Hf3Rh2NiGa3 (P-62m)

The starting structure is a calculated one from the Open Quantum Materials Database.

Method
Structure relaxed by r2SCAN in our DFT code. Also run on that structure: the hybrid HSE06 (our DFT code). Relaxed separately: PBEsol (our DFT code) and the machine-learned potential PET-OMat-S.

Computing times, on virtual CPUs of a shared AMD EPYC server
Method | k-points | One run
r2SCAN (our DFT code) | 5×5×10 | 75 s on 1 CPU
r2SCAN (VASP) | 5×5×10 | not given
PBEsol (our DFT code) | 5×5×10 | 64 s on 1 CPU
r2SCAN+rVV10 (our DFT code) | 5×5×10 | 44 s on 1 CPU
HSE06 (our DFT code) | 5×5×10 | 69 s on 8 CPUs
HSE12s (our DFT code) | 5×5×10 | 69 s on 8 CPUs
PET-OMat-S | n/a | under 1 s on 1 CPU
PBEsol+DMFT (w2dynamics) | 10×6×6 | not given
One run is the wall time to compute the 9-atom cell from scratch, at fixed geometry with those k-points, plus any analysis of its bands, orbitals and charges, which differs between methods. DMFT's k-points and times are for primitive cells, which can have fewer atoms, and one run covers its bands and all the iterations of its loop.

The properties listed below are for a state with no moment on Ni. HSE06 tends to make a metal's bands too wide and its moments too large, so a GGA is often nearer to measurement. The density of states is a broadened average over interpolated bands, and can be 20% or more from the value at the Fermi level itself.

Structure
The crystal is hexagonal (P-62m). Its primitive cell in fractional coordinates:
a, b, c = 7.136, 7.136, 3.291 Å; α, β, γ = 90°, 90°, 120°
Ni 0 0 0
Ga 0.7412 0 0.5
Ga 0.2588 0.2588 0.5
Ga 0 0.7412 0.5
Rh 0.3333 0.6667 0.5
Rh 0.6667 0.3333 0.5
Hf 0.3948 0 0
Hf 0.6052 0.6052 0
Hf 0 0.3948 0

Properties
Formation energy (eV/atom): r2SCAN gives −0.816, PBEsol gives −0.789, PET-OMat-S gives −0.757
Volume per atom (Å³): r2SCAN gives 16.13, PBEsol gives 15.88, PET-OMat-S gives 16.42
Bulk modulus (GPa): PBEsol gives 170, PET-OMat-S gives 146
Density of states at E_F (states/eV per atom): r2SCAN gives 0.48, HSE06 gives 0.38, PBEsol gives 0.51
Highest phonon at Γ (cm⁻¹): PBEsol gives 227, PET-OMat-S gives 218

It has no band gap in r2SCAN. It has none in HSE06 or HSE12s either. Dynamical mean-field theory (PBEsol+DMFT in w2dynamics; U = 8.5 eV and J = 0.93 eV on Ni d; U = 4.5 eV and J = 0.67 eV on Rh d) describes the paramagnet at 600 K. Such results depend on U and J. The paramagnet is a Fermi liquid. It has a mass enhancement of 1.1 and no large unscreened d moment.

Stability
At 0 K, PET-OMat-S finds no imaginary vibration in a supercell of 36 atoms.